Hexagonal HfNbAsP from first principles

This crystal was built from HfZrAsP (P63mc) by replacing Zr by Nb.

We optimised the atoms and lattice with plane-wave r2SCAN in our DFT code, keeping the symmetry. For comparison we relaxed it with PBEsol (our DFT code) and the machine-learned potential PET-OMat-S.

Computing times, on virtual CPUs of a shared AMD EPYC server
Method | k-points | One run
r2SCAN (our DFT code) | 11×11×3 | 64 s on 1 CPU
PBEsol (our DFT code) | 11×11×3 | 46 s on 1 CPU
MS2 (VASP) | 11×11×3 | not given
HSE06 (our DFT code) | 9×9×3 | 50 s on 6 CPUs
PET-OMat-S | n/a | under 1 s on 1 CPU
PBEsol+DMFT (w2dynamics) | 12×12×4 | not given
One run is the wall time to compute the 8-atom cell from scratch, at fixed geometry with those k-points, plus any analysis of its bands, orbitals and charges, which differs between methods. DMFT's k-points and times are for primitive cells, which can have fewer atoms, and one run covers its bands and all the iterations of its loop.

A machine-learned potential finds that this structure, once disturbed, distorts and gains at least 7 meV per atom. The formation energy's elemental references include orthorhombic P. The density of states is a broadened average over interpolated bands, and can be 20% or more from the value at the Fermi level itself.

The crystal is hexagonal (P63mc). Its primitive cell in JSON:
{"lattice_angstrom": [[3.6857, 0.0, 0.0], [-1.8428, 3.1919, 0.0], [0.0, 0.0, 12.1804]], "species": ["P", "P", "As", "As", "Nb", "Nb", "Hf", "Hf"], "fractional": [[0.0, 0.0, 0.3847], [0.0, 0.0, 0.8847], [0.3333, 0.6667, 0.6399], [0.6667, 0.3333, 0.1399], [0.3333, 0.6667, 0.2814], [0.6667, 0.3333, 0.7814], [0.3333, 0.6667, 0.9983], [0.6667, 0.3333, 0.4983]]}

Property | r2SCAN | PBEsol | PET-OMat-S
Formation energy (eV/atom) | −1.074 | −1.013 | −0.930
Volume per atom (Å³) | 17.91 | 17.47 | 18.13
Bulk modulus (GPa) | n/a | 159 | 147
Density of states at E_F (states/eV per atom) | 0.41 | 0.42 | n/a
Shear modulus (GPa) | n/a | 88 | 77

It has no band gap in r2SCAN, and the states at the Fermi level are mainly Nb d and Hf d. It has none in HSE06 either. Dynamical mean-field theory (PBEsol+DMFT in w2dynamics; U = 3 eV and J = 0.48 eV on Nb d; a static U of 2 eV on As p and 2 eV on P p) describes the paramagnet at 600 K. Such results depend on U and J, and some true Mott insulators stay metals. The paramagnet is a Fermi liquid. It has a mass enhancement of 1.1 and no large unscreened d moment.

At 0 K, PBEsol finds no imaginary vibration at the zone centre, though PET-OMat-S finds it unstable, with imaginary vibration in a supercell of 32 atoms (down to 72i cm⁻¹).